Relaxed structures: Mo4S5Se3

The amount of Cl in Mo4S5Se3 was varied, by putting it in place of one S atom (site 5 of 5) in cells of 24 and 12 atoms. In each cell the atoms and the lattice relaxed.

Mo4S5Se3 (Pm), relaxed in PBE+D3(BJ) (GPAW):
{"group": "Pm", "cell": {"a": 5.527, "b": 3.195, "c": 12.349, "beta": 90.48}, "sites": [["Mo", "1a", 0.3427, 0, 0.2486], ["Mo", "1a", 0.6603, 0, 0.7538], ["Mo", "1b", 0.1649, 0.5, 0.7537], ["Mo", "1b", 0.8323, 0.5, 0.2488], ["S", "1a", 0.3273, 0, 0.6283], ["S", "1a", 0.3315, 0, 0.8798], ["S", "1a", 0.6692, 0, 0.1224], ["S", "1a", 0.6731, 0, 0.3748], ["S", "1b", 0.8315, 0.5, 0.8778], ["Se", "1b", 0.1675, 0.5, 0.1114], ["Se", "1b", 0.1736, 0.5, 0.386], ["Se", "1b", 0.8261, 0.5, 0.6147]]}

Cl substituting for S (site 5 of 5) in Mo4S5Se3 (Pm), 10% Cl, relaxed in PBE+D3(BJ) (GPAW):
24
Lattice="-5.5207 3.1919 0.025 5.5207 3.1919 -0.025 0.0612 3.1919 -12.3431" pbc="T T T"
Se 0.984 4.791 -10.97
Se 0.984 7.977 -10.97
Cl -1.763 6.384 -10.949
S 3.739 6.384 -10.854
Mo -0.88 4.771 -9.26
Mo 1.943 6.384 -9.268
Mo -0.88 7.996 -9.26
Mo -3.582 6.384 -9.246
S -1.744 3.192 -7.69
S -1.755 6.384 -7.711
Se 0.989 4.775 -7.566
Se -4.532 4.801 -7.541
Se -0.941 4.788 -4.753
Se 4.579 4.788 -4.778
S 1.825 3.192 -4.601
S 1.825 6.384 -4.598
Mo 3.655 3.192 -3.052
Mo 0.924 1.598 -3.042
Mo -1.864 3.192 -3.025
Mo 0.924 4.786 -3.042
S -0.923 1.595 -1.498
S -3.686 3.192 -1.461
S 1.836 3.192 -1.484
S -0.923 4.789 -1.498

Cl substituting for S (site 5 of 5) in Mo4S5Se3 (Pm), 20% Cl, relaxed in PBE+D3(BJ) (GPAW):
12
Lattice="0 -3.1928 0 -5.5165 0 0.0137 0.035 0 -12.4682" pbc="T T T"
Cl -1.825 0 -11.127
Se -4.576 -1.596 -10.964
Mo -0.999 -1.596 -9.311
Mo -3.511 0 -9.318
Se -4.572 -1.596 -7.664
S -1.739 0 -7.722
Se -0.933 -1.596 -4.795
S -3.685 0 -4.627
Mo -4.587 -1.596 -3.072
Mo -1.86 0 -3.072
S -0.917 -1.596 -1.547
S -3.686 0 -1.51
